Relaxed structures: PbSnHf2O6

Hydrostatic pressure was applied to PbSnHf2O6. The atoms and the lattice relaxed at each pressure.

PbSnHf2O6 (P4/mmm), unstable to distortion according to a learned potential, relaxed in PBEsol (VASP):
{"group": "P4/mmm", "cell": {"a": 4.101, "c": 8.201}, "sites": [["Hf", "2g", 0, 0, 0.2508], ["O", "1a", 0, 0, 0], ["O", "1b", 0, 0, 0.5], ["O", "4i", 0, 0.5, 0.2511], ["Pb", "1c", 0.5, 0.5, 0], ["Sn", "1d", 0.5, 0.5, 0.5]]}

PbSnHf2O6 (P4/mmm), at 3 GPa, relaxed in PBEsol (VASP):
{"group": "P4/mmm", "cell": {"a": 4.079, "c": 8.158}, "sites": [["Hf", "2g", 0, 0, 0.2508], ["O", "1a", 0, 0, 0], ["O", "1b", 0, 0, 0.5], ["O", "4i", 0, 0.5, 0.2512], ["Pb", "1c", 0.5, 0.5, 0], ["Sn", "1d", 0.5, 0.5, 0.5]]}

PbSnHf2O6 (P4/mmm), at 6 GPa, relaxed in PBEsol (VASP):
{"group": "P4/mmm", "cell": {"a": 4.059, "c": 8.118}, "sites": [["Hf", "2g", 0, 0, 0.2507], ["O", "1a", 0, 0, 0], ["O", "1b", 0, 0, 0.5], ["O", "4i", 0, 0.5, 0.2512], ["Pb", "1c", 0.5, 0.5, 0], ["Sn", "1d", 0.5, 0.5, 0.5]]}

PbSnHf2O6 (P4/mmm), at 9 GPa, relaxed in PBEsol (VASP):
{"group": "P4/mmm", "cell": {"a": 4.04, "c": 8.08}, "sites": [["Hf", "2g", 0, 0, 0.2507], ["O", "1a", 0, 0, 0], ["O", "1b", 0, 0, 0.5], ["O", "4i", 0, 0.5, 0.2513], ["Pb", "1c", 0.5, 0.5, 0], ["Sn", "1d", 0.5, 0.5, 0.5]]}
